Relaxed structures: HfTi2NbSi8

In HfTi2NbSi8, every Nb atom was replaced by V, Mo or Ta. Each began in the structure of HfTi2NbSi8, and the atoms and the lattice relaxed within its symmetry.

HfTi2NbSi8 (Pm), relaxed in PBEsol (SIESTA):
{"group": "Pm", "cell": {"a": 7.096, "b": 3.591, "c": 7.13, "beta": 104.58}, "sites": [["Hf", "1a", 0.2077, 0, 0.0516], ["Nb", "1a", 0.2158, 0, 0.5544], ["Si", "1a", 0.5087, 0, 0.3779], ["Si", "1a", 0.5112, 0, 0.8772], ["Si", "1a", 0.8693, 0, 0.7156], ["Si", "1a", 0.8709, 0, 0.2197], ["Si", "1b", 0.1048, 0.5, 0.7695], ["Si", "1b", 0.1058, 0.5, 0.2829], ["Si", "1b", 0.5077, 0.5, 0.6272], ["Si", "1b", 0.5089, 0.5, 0.1269], ["Ti", "1b", 0.7931, 0.5, 0.4483], ["Ti", "1b", 0.796, 0.5, 0.9489]]}

HfTi2VSi8 (Pm), relaxed in PBEsol (SIESTA):
{"group": "Pm", "cell": {"a": 6.981, "b": 3.577, "c": 7.054, "beta": 104.64}, "sites": [["Hf", "1a", 0.2029, 0, 0.0502], ["Si", "1a", 0.5021, 0, 0.38], ["Si", "1a", 0.5067, 0, 0.8725], ["Si", "1a", 0.8758, 0, 0.7141], ["Si", "1a", 0.8759, 0, 0.2242], ["Si", "1b", 0.1152, 0.5, 0.2961], ["Si", "1b", 0.1157, 0.5, 0.7613], ["Si", "1b", 0.4963, 0.5, 0.6245], ["Si", "1b", 0.5066, 0.5, 0.126], ["Ti", "1b", 0.7909, 0.5, 0.4489], ["Ti", "1b", 0.7958, 0.5, 0.9475], ["V", "1a", 0.2159, 0, 0.5547]]}

HfTi2MoSi8 (Pm), relaxed in PBEsol (SIESTA):
{"group": "Pm", "cell": {"a": 7.067, "b": 3.584, "c": 7.067, "beta": 104.52}, "sites": [["Hf", "1a", 0.0501, 0, 0.2043], ["Mo", "1a", 0.5575, 0, 0.2248], ["Si", "1a", 0.2218, 0, 0.8721], ["Si", "1a", 0.3779, 0, 0.5064], ["Si", "1a", 0.7138, 0, 0.8691], ["Si", "1a", 0.8767, 0, 0.5112], ["Si", "1b", 0.1255, 0.5, 0.5063], ["Si", "1b", 0.291, 0.5, 0.1091], ["Si", "1b", 0.6272, 0.5, 0.5057], ["Si", "1b", 0.7628, 0.5, 0.1071], ["Ti", "1b", 0.4478, 0.5, 0.7891], ["Ti", "1b", 0.9479, 0.5, 0.7947]]}

HfTi2TaSi8 (Pm), relaxed in PBEsol (SIESTA):
{"group": "Pm", "cell": {"a": 7.093, "b": 3.589, "c": 7.128, "beta": 104.58}, "sites": [["Hf", "1a", 0.2083, 0, 0.0516], ["Si", "1a", 0.5084, 0, 0.3779], ["Si", "1a", 0.5111, 0, 0.877], ["Si", "1a", 0.8689, 0, 0.7151], ["Si", "1a", 0.8705, 0, 0.2201], ["Si", "1b", 0.105, 0.5, 0.7698], ["Si", "1b", 0.106, 0.5, 0.2827], ["Si", "1b", 0.5076, 0.5, 0.6272], ["Si", "1b", 0.5087, 0.5, 0.1268], ["Ta", "1a", 0.216, 0, 0.5544], ["Ti", "1b", 0.793, 0.5, 0.4484], ["Ti", "1b", 0.7964, 0.5, 0.9489]]}
